Relaxed structures: Cu2Ge2SSe3

In Cu2Ge2SSe3, every Ge atom was replaced by Zn or Cd. Each began in the structure of Cu2Ge2SSe3, and the atoms and the lattice relaxed within its symmetry.

Cu2Zn2SSe3 (Cmmm), unstable to distortion according to a learned potential, relaxed in PBEsol (GPAW):
{"group": "Cmmm", "cell": {"a": 7.233, "b": 10.191, "c": 3.61}, "sites": [["Cu", "4h", 0.2412, 0, 0.5], ["S", "2a", 0, 0, 0], ["Se", "2b", 0, 0.5, 0], ["Se", "4f", 0.25, 0.25, 0.5], ["Zn", "4i", 0, 0.2421, 0]]}

Cu2Cd2SSe3 (Cmmm), unstable to distortion according to a learned potential, relaxed in PBEsol (GPAW):
{"group": "Cmmm", "cell": {"a": 7.58, "b": 10.568, "c": 3.777}, "sites": [["Cd", "4i", 0, 0.2436, 0], ["Cu", "4h", 0.2422, 0, 0.5], ["S", "2a", 0, 0, 0], ["Se", "2b", 0, 0.5, 0], ["Se", "4f", 0.25, 0.25, 0.5]]}

Cu2Cd2SSe3 (Cmmm), held on the lattice of Cu2Ge2SSe3, relaxed in r2SCAN (VASP):
{"group": "Cmmm", "cell": {"a": 7.542, "b": 10.332, "c": 3.771}, "sites": [["Cd", "4i", 0, 0.244, 0], ["Cu", "4h", 0.2437, 0, 0.5], ["S", "2a", 0, 0, 0], ["Se", "2b", 0, 0.5, 0], ["Se", "4f", 0.25, 0.25, 0.5]]}

Cu2Cd2SSe3 (Cmmm), held on the lattice of Cu2Ge2SSe3, relaxed in PBEsol (GPAW):
{"group": "Cmmm", "cell": {"a": 7.46, "b": 10.267, "c": 3.731}, "sites": [["Cd", "4i", 0, 0.244, 0], ["Cu", "4h", 0.2421, 0, 0.5], ["S", "2a", 0, 0, 0], ["Se", "2b", 0, 0.5, 0], ["Se", "4f", 0.25, 0.25, 0.5]]}
